Relaxed structures: Sr3V2O7

In Sr3V2O7, one Sr atom in 12 (9-fold site) was replaced by K or Sc. All runs used one cell of 48 atoms, in which the atoms and the lattice relaxed.

K substituting for Sr (9-fold site) in Sr3V2O7 (I4/mmm), 1 in 12, spin-polarized, relaxed in r2SCAN:
48
Lattice="0.0008 7.6719 0.0003 -7.6719 -0.0008 0.0003 1.9174 -1.9174 10.0853" pbc="T T T"
Sr -3.833 -0.004 0.035
Sr -0.003 0.001 0.01
O -1.933 1.905 0.005
Sr -3.836 3.839 0.011
Sr 0.001 3.835 0.02
O -5.74 5.768 0.005
O -1.931 5.767 0.002
O -5.772 0.009 1.918
O -1.898 0.006 1.915
O -3.846 1.936 1.918
V -1.929 1.907 1.942
O 0.01 1.915 1.878
O -5.75 3.826 1.878
O -1.921 3.831 1.878
O -3.841 5.733 1.915
V -5.743 5.765 1.942
O 0.006 5.758 1.878
V -5.736 1.9 1.965
V -1.927 5.764 1.961
Sr 0.006 0.008 3.703
Sr -3.843 3.829 3.704
Sr 0.007 3.83 3.684
K -3.836 0 3.783
O -5.821 1.984 3.848
O -1.847 1.989 3.845
O -5.825 5.683 3.845
O -1.853 5.689 3.821
O 0 -0.001 6.192
O -3.834 3.836 6.192
O -0.001 3.838 6.219
O -3.838 0.002 6.329
Sr -5.758 1.922 6.374
Sr -1.914 1.924 6.359
Sr -5.76 5.75 6.36
Sr -1.913 5.749 6.37
V -0.002 3.838 8.15
O -5.771 -0.001 8.185
V -3.834 -0.002 8.16
O -1.902 -0.001 8.174
V -0.005 -0.002 8.175
O -3.835 1.935 8.185
O -0.002 1.922 8.167
O -5.757 3.837 8.168
V -3.833 3.84 8.175
O -1.915 3.838 8.16
O -3.834 5.737 8.174
O -0.002 5.752 8.16
O -3.822 -0.015 10.073

K substituting for Sr (9-fold site) in Sr3V2O7 (I4/mmm), 1 in 12, spin-polarized, relaxed in PBEsol (doubtful):
48
Lattice="-0.0001 7.5862 0.0002 -7.5862 0.0001 0.0002 1.8963 -1.8963 10.0732" pbc="T T T"
Sr -3.794 0.001 0.039
Sr 0.002 0.001 0.011
O -5.673 1.88 0.011
Sr -3.794 3.791 0.011
Sr 0.001 3.792 0.015
O -5.709 -0.002 1.923
O -1.877 -0.001 1.912
V -5.682 1.889 1.947
O -3.791 1.915 1.923
V -1.903 1.889 1.94
O -0.001 1.894 1.879
O -5.688 3.794 1.879
O -1.898 3.795 1.878
V -5.683 5.696 1.94
O -3.792 5.671 1.913
V -1.903 5.696 1.928
O -0.002 5.691 1.878
Sr -0.007 -0.005 3.71
Sr -3.788 3.8 3.711
Sr -0.003 3.796 3.702
K -3.79 -0.003 3.781
O -5.76 1.967 3.846
O -1.826 1.964 3.849
O -5.757 5.619 3.849
O -1.829 5.622 3.856
O 0.005 0.002 6.188
O -3.795 3.788 6.188
O 0.001 3.792 6.193
O -3.797 0.004 6.298
Sr -5.693 1.9 6.34
Sr -1.895 1.9 6.338
Sr -5.693 5.688 6.338
Sr -1.895 5.688 6.339
O -1.896 3.793 8.147
O 0 5.689 8.147
O -5.696 0.001 8.181
V -3.793 0 8.154
O -1.89 0 8.166
V -0.003 -0.001 8.165
O -3.794 1.903 8.181
O 0 1.898 8.154
O -5.691 3.794 8.154
V -3.792 3.796 8.166
V -0.002 3.795 8.153
O -3.793 5.683 8.166
O -0.015 -0.01 10.071
O -3.783 3.808 10.072
O -0.013 3.806 10.065

Sc substituting for Sr (9-fold site) in Sr3V2O7 (I4/mmm), 1 in 12, spin-polarized, relaxed in r2SCAN:
48
Lattice="-0.019 7.6928 -0.023 -7.6928 0.019 -0.023 1.9573 -1.9573 10.0344" pbc="T T T"
O -5.81 1.973 0.022
Sr -0.015 3.852 -0.003
O -1.857 5.694 0.022
O -1.969 -0.015 1.848
O -3.841 5.825 1.825
V -1.93 5.767 1.835
O -5.773 0.01 1.862
V -5.766 1.929 1.932
O -3.847 1.936 1.862
V -1.984 1.877 1.941
O -5.772 3.939 1.936
V -5.733 5.84 1.918
O -0.083 1.916 1.959
O -1.946 3.854 2.057
O -0.017 5.783 2.057
Sr 0.013 3.824 3.642
Sr 0.015 0.01 3.696
Sr -3.866 3.841 3.673
Sc -3.577 -0.26 3.82
O -5.816 1.979 3.803
O -2.136 1.628 3.882
O -5.484 5.992 3.859
O -2.166 6.003 3.907
O -3.79 -0.047 5.799
O -0.016 3.853 6.076
O 0.034 -0.057 6.178
O -3.799 3.822 6.155
Sr -5.716 1.88 6.288
Sr -1.947 1.859 6.317
Sr -5.715 5.803 6.294
Sr -1.915 5.752 6.355
O 0.015 1.915 8.045
O -5.771 3.841 8.021
V 0.028 3.809 8.005
O -5.715 -0.007 8.066
O -1.923 -0.021 8.103
V 0.026 -0.021 8.093
O -3.829 1.879 8.066
V -3.834 3.83 8.07
O -1.883 3.809 8.124
O 0.028 5.72 8.124
O -3.835 5.779 8.08
V -3.823 -0.014 8.183
O 0.028 0.029 9.99
Sr -1.895 1.916 10.003
O -3.885 3.828 9.967
Sr -1.898 5.735 9.996
Sr 1.921 5.732 10.003

Sc substituting for Sr (9-fold site) in Sr3V2O7 (I4/mmm), 1 in 12, spin-polarized, relaxed in PBEsol (doubtful):
48
Lattice="-0.0209 7.573 -0.02 -7.573 0.0209 -0.02 1.9234 -1.9234 10.0328" pbc="T T T"
O -5.714 1.938 -0.014
O -1.896 1.949 -0.006
Sr -0.013 3.789 0.019
O -5.746 5.693 -0.026
O -1.922 -0.009 1.816
O -3.788 5.719 1.796
O -5.676 0.042 1.864
V -5.678 1.901 1.928
O -3.818 1.9 1.864
V -1.955 1.855 1.897
O -5.685 3.835 1.942
V -1.921 5.698 1.857
V -5.652 5.752 1.877
O -0.038 1.888 1.962
O -1.916 3.788 2.028
O -0.012 5.692 2.028
Sr 0.028 0.02 3.71
Sr -3.816 3.769 3.69
Sr 0.022 3.754 3.66
Sc -3.566 -0.21 3.876
O -2.124 1.598 3.879
O -5.71 1.934 3.853
O -5.394 5.921 3.86
O -2.148 5.924 3.905
O -3.733 -0.043 5.844
O 0.029 -0.052 6.143
O -3.745 3.767 6.123
O -0.012 3.788 6.091
Sr -5.645 1.869 6.276
Sr -1.899 1.853 6.3
Sr -5.649 5.696 6.28
Sr -1.882 5.658 6.334
O -5.662 3.775 8.042
O -5.641 -0.007 8.075
O -1.883 -0.017 8.106
V 0.026 -0.018 8.097
O -3.769 1.865 8.075
O 0.022 1.865 8.062
V -3.779 3.771 8.077
O -1.879 3.763 8.125
V 0.024 3.752 8.089
O -3.78 5.68 8.086
O 0.013 5.655 8.125
V -3.767 -0.009 8.185
Sr -1.865 -1.912 10.013
Sr 1.911 -1.923 10.032
Sr -1.874 1.886 10.012
O 0.08 3.696 10.012
